NaBiPb2O6 (C2/m)

NaBiPb2O6 was derived from NaBiTi2O6 (C2/c) by relaxing it anew from a structure of space group C2/m, then replacing Ti by Pb.

The geometry is from HSE06 (our DFT code, 420 eV cutoff) under symmetry constraints. Values from r2SCAN (our DFT code) and the machine-learned potential MACE-MPA-0 follow a separate relaxation.

Computing times, on virtual CPUs of a shared AMD EPYC server
Method | k-points | One run
HSE06 (our DFT code) | 5×5×5 | 76 s on 2 CPUs
HSE06 (VASP) | 3×3×3 | not given
r2SCAN (our DFT code) | 5×5×5 | 56 s on 1 CPU
mBJ (VASP) | 5×5×5 | not given
TASK (VASP) | 5×5×5 | not given
ωB97X (VASP) | 3×3×3 | not given
MACE-MPA-0 | n/a | under 1 s on 1 CPU
One run is the wall time to compute the 10-atom cell from scratch, at fixed geometry with those k-points, plus any analysis of its bands, orbitals and charges, which differs between methods. Semilocal runs correct the energies, forces and stresses of HSE06 (VASP) for a coarse k-mesh, and a single run's time leaves them out.

A machine-learned potential finds that this structure, once disturbed, distorts and gains at least 11 meV per atom. Spin-orbit coupling is left out of the properties listed below, though the crystal holds Bi and Pb.

Property | Method and value
Band gap (eV) | HSE06 gives 1.48, r2SCAN gives 0.66
Formation energy (eV/atom) | HSE06 gives −0.895, r2SCAN gives −1.078, MACE-MPA-0 gives −1.162
Volume per atom (Å³) | HSE06 gives 16.95, r2SCAN gives 16.63, MACE-MPA-0 gives 17.23
Bulk modulus (GPa) | MACE-MPA-0 gives 53
Harmonic-mean electron mass (m_e) | HSE06 gives 0.483, r2SCAN gives 0.562

In HSE06 the gap is indirect. ωB97X typically makes a semiconductor's gap 4.2 eV too wide. The hybrid ωB97X in the program VASP disagrees on the band gap, giving 5.84 eV.

At 0 K, PBEsol in our DFT code finds it unstable, with imaginary vibration at the zone centre (down to 75i cm⁻¹).

The crystal is monoclinic (C2/m). Its primitive cell in fractional coordinates:
a, b, c = 6.365, 6.365, 5.655 Å; α, β, γ = 111.6°, 111.6°, 54.36°
O 0.3179 0.3179 0.5669
O 0.6821 0.6821 0.4331
O 0.8672 0.3688 0.8532
O 0.1328 0.6312 0.1468
O 0.6312 0.1328 0.1468
O 0.3688 0.8672 0.8532
Na 0 0 0
Pb 0.2591 0.2591 0.8544
Pb 0.7409 0.7409 0.1456
Bi 0.5 0.5 0.5